Relaxed structures: BiTaTe4

Biaxial strain was applied to BiTaTe4 in the (001) plane. Positive strain is tensile. Indices refer to the conventional cell of the ordered crystal (Pmn21). The atoms and the rest of the lattice relaxed, so that the only stress is the imposed one.

BiTaTe4 (Pmn21), relaxed in PBE+D3(BJ) (GPAW):
{"group": "Pmn2_1", "cell": {"a": 3.863, "b": 7.461, "c": 12.69}, "sites": [["Bi", "2a", 0, 0.5886, 0.4989], ["Ta", "2a", 0, 0.8961, 0.0152], ["Te", "2a", 0, 0.1862, 0.8686], ["Te", "2a", 0, 0.2425, 0.3735], ["Te", "2a", 0, 0.6152, 0.1503], ["Te", "2a", 0, 0.9315, 0.6389]]}

BiTaTe4 (Pmn21), -1.6% biaxial strain in the (001) plane, relaxed in PBE+D3(BJ) (GPAW):
{"group": "Pmn2_1", "cell": {"a": 3.792, "b": 7.346, "c": 12.879}, "sites": [["Bi", "2a", 0, 0.5885, 0.4987], ["Ta", "2a", 0, 0.8963, 0.0155], ["Te", "2a", 0, 0.185, 0.8671], ["Te", "2a", 0, 0.2437, 0.3735], ["Te", "2a", 0, 0.6137, 0.1507], ["Te", "2a", 0, 0.929, 0.6398]]}

BiTaTe4 (Pmn21), -0.8% biaxial strain in the (001) plane, relaxed in PBE+D3(BJ) (GPAW):
{"group": "Pmn2_1", "cell": {"a": 3.823, "b": 7.406, "c": 12.813}, "sites": [["Bi", "2a", 0, 0.5885, 0.4989], ["Ta", "2a", 0, 0.8963, 0.0153], ["Te", "2a", 0, 0.1851, 0.8678], ["Te", "2a", 0, 0.2435, 0.3736], ["Te", "2a", 0, 0.6146, 0.1504], ["Te", "2a", 0, 0.9299, 0.6392]]}

BiTaTe4 (Pmn21), +0.8% biaxial strain in the (001) plane, relaxed in PBE+D3(BJ) (GPAW):
{"group": "Pmn2_1", "cell": {"a": 3.885, "b": 7.525, "c": 12.585}, "sites": [["Bi", "2a", 0, 0.59, 0.498], ["Ta", "2a", 0, 0.8925, 0.0156], ["Te", "2a", 0, 0.1848, 0.8694], ["Te", "2a", 0, 0.2431, 0.3731], ["Te", "2a", 0, 0.6144, 0.1508], ["Te", "2a", 0, 0.9337, 0.6385]]}

BiTaTe4 (Pmn21), +1.6% biaxial strain in the (001) plane, relaxed in PBE+D3(BJ) (GPAW) (doubtful):
{"group": "Pmn2_1", "cell": {"a": 3.916, "b": 7.585, "c": 12.503}, "sites": [["Bi", "2a", 0, 0.5913, 0.4974], ["Ta", "2a", 0, 0.8897, 0.0158], ["Te", "2a", 0, 0.1839, 0.8705], ["Te", "2a", 0, 0.2434, 0.373], ["Te", "2a", 0, 0.6139, 0.1509], ["Te", "2a", 0, 0.9359, 0.6377]]}

BiTaTe4 (Pmn21), +1.6% biaxial strain in the (001) plane, other dimensions held, relaxed in PBE+D3(BJ) (GPAW):
{"group": "Pmn2_1", "cell": {"a": 3.916, "b": 7.585, "c": 12.712}, "sites": [["Bi", "2a", 0, 0.5918, 0.497], ["Ta", "2a", 0, 0.8918, 0.0163], ["Te", "2a", 0, 0.184, 0.8711], ["Te", "2a", 0, 0.2425, 0.3756], ["Te", "2a", 0, 0.6141, 0.1484], ["Te", "2a", 0, 0.9347, 0.6369]]}
